Relaxed structures: Sr6SnPbO2

The Sn and Pb atoms of Sr6SnPbO2 were arranged in different patterns on the sites that they share. All patterns used one cell of 20 atoms with 4 of these sites, and the atoms and the lattice relaxed.

Sr6SnPbO2 (I4/mmm), relaxed in PBE (Quantum ESPRESSO):
{"group": "I4/mmm", "cell": {"a": 7.326, "c": 10.383}, "sites": [["O", "4d", 0, 0.5, 0.25], ["Pb", "2b", 0, 0, 0.5], ["Sn", "2a", 0, 0, 0], ["Sr", "4c", 0, 0.5, 0], ["Sr", "8f", 0.25, 0.25, 0.25]]}

Sr6SnPbO2 (P4/mmm), P4/mmm order with 67% unlike pairs, relaxed in PBE (Quantum ESPRESSO):
{"group": "P4/mmm", "cell": {"a": 7.327, "c": 5.19}, "sites": [["O", "2e", 0, 0.5, 0.5], ["Pb", "1c", 0.5, 0.5, 0], ["Sn", "1a", 0, 0, 0], ["Sr", "2f", 0, 0.5, 0], ["Sr", "4k", 0.2491, 0.2491, 0.5]]}

Sr6SnPbO2 (P4/mmm), P4/mmm order with 33% unlike pairs, relaxed in PBE (Quantum ESPRESSO):
{"group": "P4/mmm", "cell": {"a": 5.179, "c": 10.389}, "sites": [["O", "2h", 0.5, 0.5, 0.2491], ["Pb", "1b", 0, 0, 0.5], ["Sn", "1a", 0, 0, 0], ["Sr", "1c", 0.5, 0.5, 0], ["Sr", "1d", 0.5, 0.5, 0.5], ["Sr", "4i", 0, 0.5, 0.2483]]}
